Relaxed structures: Ti3Ta2NbRu6

One point defect at a time was put into Ti3Ta2NbRu6: Ta-on-Ti antisite (site 2 of 3); Ru-on-Ti antisite (site 3 of 3); Ru vacancy (site 1 of 3). The perfect cell has 24 atoms. Its lattice was held, and the atoms relaxed.

Ti3Ta2NbRu6 (I4mm), relaxed in r2SCAN:
{"group": "I4mm", "cell": {"a": 4.399, "c": 18.713}, "sites": [["Nb", "2a", 0, 0, 0.2493], ["Ru", "4b", 0, 0.5, 0.1659], ["Ru", "4b", 0, 0.5, 0.3342], ["Ru", "4b", 0, 0.5, 0.5], ["Ta", "2a", 0, 0, 0.4165], ["Ta", "2a", 0, 0, 0.5843], ["Ti", "2a", 0, 0, 0.0827], ["Ti", "2a", 0, 0, 0.7508], ["Ti", "2a", 0, 0, 0.9163]]}

Ti3Ta2NbRu6 (I4mm), relaxed in PBEsol:
{"group": "I4mm", "cell": {"a": 4.373, "c": 18.618}, "sites": [["Nb", "2a", 0, 0, 0.2493], ["Ru", "4b", 0, 0.5, 0.166], ["Ru", "4b", 0, 0.5, 0.334], ["Ru", "4b", 0, 0.5, 0.5], ["Ta", "2a", 0, 0, 0.4165], ["Ta", "2a", 0, 0, 0.5843], ["Ti", "2a", 0, 0, 0.0828], ["Ti", "2a", 0, 0, 0.7508], ["Ti", "2a", 0, 0, 0.9163]]}

A neutral Ta-on-Ti antisite (site 2 of 3) in Ti3Ta2NbRu6 (I4mm), 24-atom cell, relaxed in r2SCAN:
24
Lattice="-4.3986 4.3986 0 -4.3986 -4.3986 0 2.1993 2.1993 9.3567" pbc="T T T"
Ru -4.399 -2.212 0.014
Ru -6.611 -0.001 0.014
Ru -2.187 0.001 0.014
Ru -4.398 2.212 0.014
Ta -2.199 -2.199 1.561
Ti -4.399 0 1.574
Ti 0 0 1.588
Ta -2.199 2.199 1.575
Ru -4.396 -2.2 3.103
Ru -6.599 0.003 3.103
Ru -2.199 -0.003 3.103
Ru -4.401 2.2 3.103
Nb -2.199 -2.199 4.672
Ti -4.399 0 4.654
Ti 0 0 4.661
Nb -2.199 2.199 4.687
Ru -2.2 -0.021 6.239
Ru -4.42 2.198 6.239
Ru 0.021 2.2 6.239
Ru -2.198 4.42 6.239
Ti -2.199 -2.199 7.814
Ta -4.399 0 7.777
Ta 0 0 7.774
Ta -2.199 2.199 7.801

A neutral Ta-on-Ti antisite (site 2 of 3) in Ti3Ta2NbRu6 (I4mm), 24-atom cell, relaxed in PBEsol:
24
Lattice="-4.3726 4.3726 0 -4.3726 -4.3726 0 2.1863 2.1863 9.3092" pbc="T T T"
Ru -4.374 -2.203 0.018
Ru -6.575 -0.001 0.018
Ru -2.17 0.001 0.018
Ru -4.372 2.203 0.018
Ta -2.186 -2.186 1.553
Ti -4.373 0 1.563
Ti 0 0 1.582
Ta -2.186 2.186 1.568
Ru -4.371 -2.186 3.091
Ru -6.559 0.001 3.091
Ru -2.186 -0.001 3.091
Ru -4.374 2.186 3.091
Nb -2.186 -2.186 4.644
Ti -4.373 0 4.631
Ti 0 0 4.639
Nb -2.186 2.186 4.667
Ru -2.187 -0.026 6.201
Ru -4.398 2.185 6.201
Ru 0.026 2.187 6.201
Ru -2.185 4.398 6.201
Ta -4.373 0 7.738
Ta 0 0 7.736
Ti -2.186 -2.186 7.774
Ta -2.186 2.186 7.759

A neutral Ru-on-Ti antisite (site 3 of 3) in Ti3Ta2NbRu6 (I4mm), 24-atom cell, relaxed in r2SCAN:
24
Lattice="-4.3986 4.3986 0 -4.3986 -4.3986 0 2.1993 2.1993 9.3567" pbc="T T T"
Ru -6.622 0.041 0.016
Ru -4.427 2.231 0.007
Ru -2.203 0.022 0.059
Ti -4.41 0.05 1.546
Ta -2.203 -2.186 1.552
Ta -2.225 2.2 1.604
Ti -0.019 0.006 1.728
Ru -4.403 -2.123 2.909
Ru -6.572 -0.057 3.101
Ru -2.257 -0.078 3.118
Ru -4.419 2.161 3.154
Nb -2.437 -2.337 4.723
Ti -4.415 -0.011 4.657
Ru -0.025 0.28 4.734
Nb -1.987 2.064 4.724
Ru -4.417 2.145 6.203
Ru -2.273 -0.104 6.255
Ru -2.155 4.31 6.266
Ru -0.004 2.325 6.499
Ta -0.017 0.014 7.626
Ti -2.23 -2.17 7.843
Ta -4.411 0.096 7.833
Ti -2.194 2.214 7.8
Ru -2.197 0.025 9.325

A neutral Ru-on-Ti antisite (site 3 of 3) in Ti3Ta2NbRu6 (I4mm), 24-atom cell, relaxed in PBEsol:
24
Lattice="-4.3726 4.3726 0 -4.3726 -4.3726 0 2.1863 2.1863 9.3092" pbc="T T T"
Ru -6.583 0.042 0.017
Ru -4.401 2.219 0.006
Ru -2.19 0.018 0.057
Ta -2.188 -2.176 1.547
Ti -4.383 0.052 1.53
Ta -2.213 2.185 1.596
Ti -0.019 0.008 1.723
Ru -4.377 -2.104 2.901
Ru -6.534 -0.058 3.095
Ru -2.242 -0.078 3.109
Ru -4.394 2.151 3.151
Ti -4.389 -0.018 4.634
Nb -2.412 -2.318 4.696
Ru -0.024 0.275 4.704
Nb -1.989 2.059 4.695
Ru -2.258 -0.102 6.22
Ru -4.392 2.136 6.16
Ru -2.143 4.284 6.229
Ru -0.005 2.305 6.455
Ta -0.016 0.008 7.595
Ti -2.218 -2.158 7.804
Ta -4.385 0.098 7.798
Ti -2.181 2.199 7.759
Ru -2.184 0.022 9.278

A neutral Ru vacancy (site 1 of 3) in Ti3Ta2NbRu6 (I4mm), 24-atom cell, relaxed in r2SCAN:
23
Lattice="-4.3986 4.3986 0 -4.3986 -4.3986 0 2.1993 2.1993 9.3567" pbc="T T T"
Ru -4.399 -2.199 0.001
Ru -6.598 0 0
Ru -2.199 0 0
Ti -4.4 0.036 1.528
Ta -6.53 2.199 1.512
Ta -2.267 2.2 1.512
Ti -4.398 4.362 1.528
Ru -4.399 -2.199 3.066
Ru -6.598 0 3.108
Ru -2.199 0 3.118
Ru -4.399 2.199 3.129
Nb -2.203 -2.189 4.689
Ti -4.398 -0.008 4.665
Ti -0.001 0.008 4.665
Nb -2.196 2.189 4.689
Ru -4.399 2.199 6.248
Ru 0 2.199 6.238
Ru -2.199 4.399 6.225
Ru -2.199 0 6.291
Ta -4.455 0.001 7.828
Ti -6.597 2.151 7.849
Ti -2.2 2.248 7.849
Ta -4.342 4.398 7.828

A neutral Ru vacancy (site 1 of 3) in Ti3Ta2NbRu6 (I4mm), 24-atom cell, relaxed in PBEsol:
23
Lattice="-4.3726 4.3726 0 -4.3726 -4.3726 0 2.1863 2.1863 9.3092" pbc="T T T"
Ru -4.373 -2.186 0.001
Ru -6.559 0 0
Ru -2.186 0 -0.001
Ti -4.374 0.036 1.519
Ta -6.49 2.186 1.507
Ta -2.256 2.186 1.507
Ti -4.372 4.337 1.519
Ru -4.373 -2.186 3.042
Ru -6.559 0 3.094
Ru -2.186 0 3.104
Ru -4.373 2.186 3.121
Ti -4.372 -0.009 4.642
Ti -0.001 0.009 4.642
Nb -2.191 -2.174 4.665
Nb -2.181 2.174 4.665
Ru -4.373 2.186 6.216
Ru 0 2.186 6.204
Ru -2.186 4.373 6.186
Ru -2.186 0 6.267
Ta -4.432 0 7.788
Ti -6.558 2.139 7.808
Ti -2.187 2.233 7.808
Ta -4.314 4.372 7.788
